Relaxed structures from a DFT study of InAs (F-43m) with Ge on 1.56% of the In sites (2.8×10²⁰ cm⁻³); periodic array of neutral dopants, at the undoped r2SCAN+rVV10 lattice

They can include metastable forms, forms that only their symmetry keeps from distorting, and reference structures, such as a clean host or a free molecule. Many lattices were held, and may come from another functional.

A doped cell (64 As, 1 Ge and 63 In atoms), relaxed in r2SCAN on the undoped crystal's lattice:
128
Lattice="0 12.1647 12.1647 12.1647 0 12.1647 12.1647 12.1647 0" pbc="T T T"
Ge 0 0 0
In 6.082 6.082 0.005
As 1.452 1.452 1.452
As 4.547 4.547 1.517
As 7.617 7.617 1.517
As 10.713 10.713 1.452
In 6.079 3.041 3.041
In 3.041 6.079 3.041
In 9.124 6.085 3.041
In 6.085 9.124 3.041
As 4.547 1.517 4.547
As 1.517 4.547 4.547
As 10.648 7.617 4.547
As 7.617 10.648 4.547
As 7.604 4.561 4.561
As 4.561 7.604 4.561
As 13.685 10.644 4.569
As 10.644 13.685 4.569
In 6.082 0.005 6.082
In 3.041 3.041 6.079
In 9.124 3.041 6.085
In 0.005 6.082 6.082
In 6.082 6.082 6.082
In 12.16 6.082 6.082
In 3.041 9.124 6.085
In 9.124 9.124 6.079
In 15.209 9.12 6.086
In 6.082 12.16 6.082
In 12.165 12.165 6.09
In 9.12 15.209 6.086
As 7.617 1.517 7.617
As 10.648 4.547 7.617
As 4.561 4.561 7.604
As 1.517 7.617 7.617
As 7.604 7.604 7.604
As 13.683 7.602 7.602
As 4.547 10.648 7.617
As 10.643 10.643 7.604
As 16.727 10.647 7.602
As 7.602 13.683 7.602
As 13.687 13.687 7.604
As 10.647 16.727 7.602
In 6.085 3.041 9.124
In 3.041 6.085 9.124
In 9.124 6.079 9.124
In 15.209 6.086 9.12
In 6.079 9.124 9.124
In 12.166 9.124 9.124
In 18.243 9.12 9.12
In 9.124 12.166 9.124
In 15.205 12.164 9.124
In 6.086 15.209 9.12
In 12.164 15.205 9.124
In 9.12 18.243 9.12
As 7.617 4.547 10.648
As 13.685 4.569 10.644
As 4.547 7.617 10.648
As 10.643 7.604 10.643
As 16.727 7.602 10.647
As 7.604 10.643 10.643
As 13.685 10.645 10.645
As 19.761 10.644 10.644
As 4.569 13.685 10.644
As 10.645 13.685 10.645
As 16.725 13.687 10.643
As 7.602 16.727 10.647
As 13.687 16.725 10.643
As 10.644 19.761 10.644
As 10.713 1.452 10.713
As 1.452 10.713 10.713
In 6.082 6.082 12.16
In 12.165 6.09 12.165
In 9.124 9.124 12.166
In 15.205 9.124 12.164
In 6.09 12.165 12.165
In 12.165 12.165 12.165
In 18.239 12.165 12.165
In 9.124 15.205 12.164
In 15.205 15.205 12.166
In 21.303 15.191 12.182
In 12.165 18.239 12.165
In 15.191 21.303 12.182
As 10.644 4.569 13.685
As 7.602 7.602 13.683
As 13.687 7.604 13.687
As 4.569 10.644 13.685
As 10.645 10.645 13.685
As 16.725 10.643 13.687
As 7.604 13.687 13.687
As 13.685 13.685 13.685
As 19.761 13.685 13.685
As 10.643 16.725 13.687
As 16.727 16.727 13.683
As 13.685 19.761 13.685
In 9.12 6.086 15.209
In 6.086 9.12 15.209
In 12.164 9.124 15.205
In 9.124 12.164 15.205
In 15.205 12.166 15.205
In 21.303 12.182 15.191
In 12.166 15.205 15.205
In 18.243 15.209 15.209
In 24.312 15.191 15.191
In 15.209 18.243 15.209
In 12.182 21.303 15.191
In 15.191 24.312 15.191
As 10.647 7.602 16.727
As 7.602 10.647 16.727
As 13.687 10.643 16.725
As 10.643 13.687 16.725
As 16.727 13.683 16.727
As 13.683 16.727 16.727
As 19.768 16.726 16.726
As 16.726 19.768 16.726
In 9.12 9.12 18.243
In 12.165 12.165 18.239
In 15.209 15.209 18.243
In 18.247 18.247 18.247
As 10.644 10.644 19.761
As 13.685 13.685 19.761
As 16.726 16.726 19.768
As 19.768 19.768 19.768
In 15.191 12.182 21.303
In 12.182 15.191 21.303
In 24.312 21.303 21.303
In 21.303 24.312 21.303
In 15.191 15.191 24.312
In 21.303 21.303 24.312
